Computed properties of TaRhPt2 (P4/mmm)

TaRhPt2 was built from TaRhNi2 (P4/mmm) by replacing Ni by Pt.

Method
Our DFT code relaxed the cell in r2SCAN, with our DFT code's soft PAW datasets, plane waves to 500 eV, Gaussian smearing of 0.1 eV. A copy was also relaxed with PBEsol (our DFT code).

Computing times, on virtual CPUs of a shared AMD EPYC server
Method | k-points | One run
r2SCAN (our DFT code) | 11×11×10 | 40 s on 1 CPU
PBEsol (our DFT code) | 11×11×10 | 21 s on 1 CPU
MS-PBEl (VASP) | 11×11×10 | not given
r2SCAN+rVV10+SOC (our DFT code) | 11×11×10 | 62 s on 1 CPU
HSE06 (our DFT code) | 9×9×8 | 43 s on 4 CPUs
RPA@r2SCAN (VASP) | n/a | not given
One run is the wall time to compute the 4-atom cell from scratch, at fixed geometry with those k-points, plus any analysis of its bands, orbitals and charges, which differs between methods. The RPA's time for a cell covers about twenty starts of its program, on the primitive cell and several k-meshes, which count as one run.

The plasma energy is the unscreened one, from the bands' slopes on the Fermi surface, which was sampled on a fine grid of its own, and not on the k-mesh. It is not the plasmon's energy, which is shifted by transitions between bands. Among metals that have been measured, Drude fits to optical data mostly come within 10% of such values for simple and noble metals. They are up to about 40% lower for transition metals and their compounds, and lower still for strongly correlated ones. The mean over directions is a root mean square. Spin-orbit coupling can matter with Pt and Ta: in tests on metals with 5d elements, it lowered the plasma energy by 5% typically and 17% at most. The resistivity is only the part that phonons cause in a perfect, ordered crystal, by the Boltzmann equation with harmonic phonons and no thermal expansion. In tests, half of 74 compounds measured 1.1 to 2 times r2SCAN's value, or 1.2 to 2.1 times PBEsol's, in part from their defects. A quarter measured more, carbides often several times as much, and a few about a third less than was computed. Spin-orbit coupling is left out, and can matter with Pt or Ta: in tests with Ta, W, Re, Ir and Pt, leaving it out put the resistivity 4 to 36% low. The mean over directions is the inverse of the mean conductivity, and is near a polycrystal's value.

Structure
The crystal is tetragonal (P4/mmm). Its primitive cell in extended XYZ format, in Å:
4
Lattice="3.8957 0 0 0 3.8957 0 0 0 4.0057" pbc="T T T"
Pt 0 1.948 2.003
Pt 1.948 0 2.003
Rh 1.948 1.948 0
Ta 0 0 0

Properties
Formation energy (eV/atom): r2SCAN gives −0.721, PBEsol gives −0.697
Volume per atom (Å³): r2SCAN gives 15.20, PBEsol gives 14.99
Resistivity from phonons at 300 K (mean over directions), in μΩ cm: r2SCAN gives 12.4, PBEsol gives 12.2
Drude plasma energy (mean over directions), in eV: r2SCAN gives 2.80, PBEsol gives 2.80

It has no band gap in r2SCAN, and the states at the Fermi level are mainly Ta d, Pt d and Rh d. It has none in HSE06 either.

Stability
At 0 K, r2SCAN finds no imaginary vibration in a supercell of 256 atoms. The RPA's numerical error is about 5 meV per atom in a crystal with a clear gap and 15 in one without, or at times three times that, so it doesn't resolve smaller differences. In RPA@r2SCAN (VASP), at the r2SCAN geometry, this crystal's formation energy from the elements is −0.706 eV/atom.